Crystal record: YAg4In (F-43m)

This crystal was modelled from YCu4In (F-43m) by replacing Cu by Ag.

How was it computed?
We optimised the atoms and lattice with plane-wave LDA in VASP, keeping the symmetry. For comparison we relaxed it with the machine-learned potential PET-OMat-S.

Computing times, on virtual CPUs of a shared server
Method | k-points | One run
LDA (VASP) | 10×10×10 | 1.9 min on 1 CPU
PET-OMat-S | n/a | under 1 s on 1 CPU
One run is the wall time to compute the 6-atom cell from scratch, at fixed geometry with those k-points, plus any analysis of its bands, orbitals and charges, which differs between methods.

The density of states is a broadened average over interpolated bands, and can be 20% or more from the value at the Fermi level itself. The orbitals' densities at the program's own Fermi level add up to more than the LDA density of states. Two such values in three are over 10% too low, and some by half.

Where are the atoms?
data_YAg4In
_symmetry_space_group_name_H-M 'F-43m'
_symmetry_Int_Tables_number 216
_cell_length_a 7.661
_cell_length_b 7.661
_cell_length_c 7.661
_cell_angle_alpha 90
_cell_angle_beta 90
_cell_angle_gamma 90
loop_
_atom_site_label
_atom_site_fract_x
_atom_site_fract_y
_atom_site_fract_z
Ag1 0.1249 0.1249 0.3751
Y1 0 0 0
In1 0.25 0.25 0.75

What does the calculation predict?
Formation energy (eV/atom): LDA gives −0.288, PET-OMat-S gives −0.255
Volume per atom (Å³): LDA gives 18.73, PET-OMat-S gives 20.58
Bulk modulus (GPa): PET-OMat-S gives 78
Density of states at E_F (states/eV per atom): LDA gives 0.08

It has no band gap in LDA.

What is known of its stability?
At 0 K, PET-OMat-S finds no imaginary vibration in a supercell of 48 atoms.